Computed properties of Be2Al2Si2P3N3 (P1)

This crystal was modelled from BeAlSiN3 (Cc) by replacing 50% of the N by P in an ordered pattern.

r2SCAN: meta-GGA DFT (our DFT code), gave the structure
G0W0@r2SCAN: many-body GW (VASP), at the r2SCAN geometry
PBEsol: plane-wave DFT (our DFT code), relaxed for itself

Computing times, on virtual CPUs of a shared AMD EPYC server
Method | k-points | One run
r2SCAN (our DFT code) | 6×6×5 | 92 s on 1 CPU
PBEsol (our DFT code) | 6×6×5 | 50 s on 1 CPU
r2SCAN+D3(BJ) (our DFT code) | 6×6×5 | 51 s on 1 CPU
DD-r2SCANH (our DFT code) | 3×3×3 | 60 s on 1 CPU
HSE06 (our DFT code) | 3×3×3 | 54 s on 1 CPU
G0W0@r2SCAN (VASP) | 3×3×3 | not given
evGW0@r2SCAN (VASP) | 3×3×3 | not given
One run is the wall time to compute the 12-atom cell from scratch, at fixed geometry with those k-points, plus any analysis of its bands, orbitals and charges, which differs between methods. One run of DD-r2SCANH (our DFT code) leaves out the run for its permittivity. Semilocal runs correct the energies, forces and stresses of HSE06 (our DFT code) for a coarse k-mesh, and a single run's time leaves them out.

The G0W0@r2SCAN k-mesh misses a band edge, which was reached by a step of 0.10 eV along the r2SCAN bands. The formation energy's elemental references include orthorhombic P.

The crystal is triclinic (P1). Its primitive cell in extended XYZ format, in Å:
12
Lattice="4.8977 -2.8616 -0.0128 4.9634 2.9759 0.041 -3.2571 0.0122 5.2725" pbc="T T T"
Be 5.121 -2.185 0.048
Be 3.656 2.587 2.733
N 4.748 -0.555 0.688
N 0.074 0.38 3.37
N 1.694 -0.277 0.684
P 3.204 0.685 3.442
P 8.414 -0.456 0.631
P 6.697 0.616 3.186
Al 4.817 -0.689 2.618
Al 6.326 0.657 0.467
Si 0.067 0.312 5.269
Si 1.523 -0.297 2.513

At 0 K, r2SCAN finds no imaginary vibration at the zone centre. Its r2SCAN energy of mixing from BeAlSiN3 and BeAlSiP3 in the Cc structure is +281 meV/atom.

Property | r2SCAN | G0W0@r2SCAN | PBEsol
Band gap (eV) | 1.23 | 1.93 | 0.81
Formation energy (eV/atom) | −0.698 | n/a | −0.649
Volume per atom (Å³) | 12.67 | n/a | 12.57
Mean static permittivity | 12.9 | n/a | n/a

In r2SCAN the gap is indirect; the valence edge is mainly P p. The self-consistent evGW0@r2SCAN in the program VASP gives a band gap of 1.96 eV.